Relaxed structures: HgP2

Films of HgP2 with (11-20) faces were cut to different thicknesses. Each has the bulk's composition, and bare surfaces. The in-plane lattice was held at the bulk's, and all atoms relaxed.

The (11-20) surface of HgP2 (P63/mmc), 4.9 Å film, relaxed in PBEsol (VASP):
18
Lattice="14.3053 0 0 0 5.5965 0 0 0 16.2842" pbc="T T F"
Hg 10.729 2.645 6.545
Hg 3.576 2.952 6.545
P 7.812 0.894 7.019
P 13.646 0.894 7.019
P 0.66 4.702 7.019
P 6.493 4.702 7.019
Hg 3.576 0.267 8.142
P 0.803 2.051 8.142
P 6.35 2.051 8.142
P 7.955 3.545 8.142
P 13.503 3.545 8.142
Hg 10.729 5.33 8.142
P 7.812 0.894 9.265
P 13.646 0.894 9.265
P 0.66 4.702 9.265
P 6.493 4.702 9.265
Hg 10.729 2.645 9.739
Hg 3.576 2.952 9.739

The (11-20) surface of HgP2 (P63/mmc), 6.6 Å film, relaxed in PBEsol (VASP):
24
Lattice="14.3053 0 0 0 5.5965 0 0 0 17.9263" pbc="T T F"
P 7.676 0.958 6.324
P 13.782 0.958 6.324
P 0.524 4.638 6.324
P 6.629 4.638 6.324
Hg 10.729 0.775 7.076
Hg 3.576 4.821 7.076
Hg 3.576 2.02 7.342
Hg 10.729 3.576 7.342
P 0.491 1.8 8.031
P 6.661 1.8 8.031
P 7.644 3.796 8.031
P 13.814 3.796 8.031
P 7.644 0.998 9.895
P 13.814 0.998 9.895
P 0.491 4.598 9.895
P 6.661 4.598 9.895
Hg 10.729 0.778 10.584
Hg 3.576 4.819 10.584
Hg 3.576 2.023 10.851
Hg 10.729 3.574 10.851
P 0.524 1.84 11.602
P 6.629 1.84 11.602
P 7.676 3.757 11.602
P 13.782 3.757 11.602

The (11-20) surface of HgP2 (P63/mmc), 8.2 Å film, relaxed in PBEsol (VASP):
30
Lattice="14.3053 0 0 0 5.5965 0 0 0 19.5684" pbc="T T F"
P 7.223 1.046 6.259
P 14.235 1.046 6.259
P 0.07 4.55 6.259
P 7.082 4.55 6.259
Hg 10.729 1.042 6.813
Hg 3.576 4.555 6.813
Hg 3.576 1.757 6.866
Hg 10.729 3.84 6.866
P 0.555 1.838 8.186
P 6.597 1.838 8.186
P 7.708 3.758 8.186
P 13.75 3.758 8.186
Hg 3.576 0.707 9.784
P 7.835 0.892 9.784
P 13.623 0.892 9.784
P 0.682 4.705 9.784
P 6.47 4.705 9.784
Hg 10.729 4.889 9.784
P 0.555 1.838 11.382
P 6.597 1.838 11.382
P 7.708 3.758 11.382
P 13.75 3.758 11.382
Hg 3.576 1.757 12.703
Hg 10.729 3.84 12.703
Hg 10.729 1.042 12.755
Hg 3.576 4.555 12.755
P 7.223 1.046 13.31
P 14.235 1.046 13.31
P 0.07 4.55 13.31
P 7.082 4.55 13.31

The (11-20) surface of HgP2 (P63/mmc), 9.9 Å film, relaxed in PBEsol (VASP):
36
Lattice="14.3053 0 0 0 5.5965 0 0 0 21.2105" pbc="T T F"
P 7.584 0.983 6.268
P 13.874 0.983 6.268
P 0.431 4.614 6.268
P 6.721 4.614 6.268
Hg 10.729 0.859 6.974
Hg 3.576 4.737 6.974
Hg 3.576 1.938 7.438
Hg 10.729 3.658 7.438
P 0.497 1.81 8.059
P 6.655 1.81 8.059
P 7.65 3.787 8.059
P 13.808 3.787 8.059
P 7.765 0.937 9.792
P 13.693 0.937 9.792
P 0.612 4.659 9.792
P 6.54 4.659 9.792
Hg 3.576 2.023 10.442
Hg 10.729 3.574 10.442
Hg 10.729 0.775 10.769
Hg 3.576 4.821 10.769
P 0.612 1.861 11.419
P 6.54 1.861 11.419
P 7.765 3.736 11.419
P 13.693 3.736 11.419
P 7.65 0.989 13.151
P 13.808 0.989 13.151
P 0.497 4.608 13.151
P 6.655 4.608 13.151
Hg 10.729 0.86 13.772
Hg 3.576 4.736 13.772
Hg 3.576 1.939 14.236
Hg 10.729 3.658 14.236
P 0.431 1.815 14.942
P 6.721 1.815 14.942
P 7.584 3.781 14.942
P 13.874 3.781 14.942
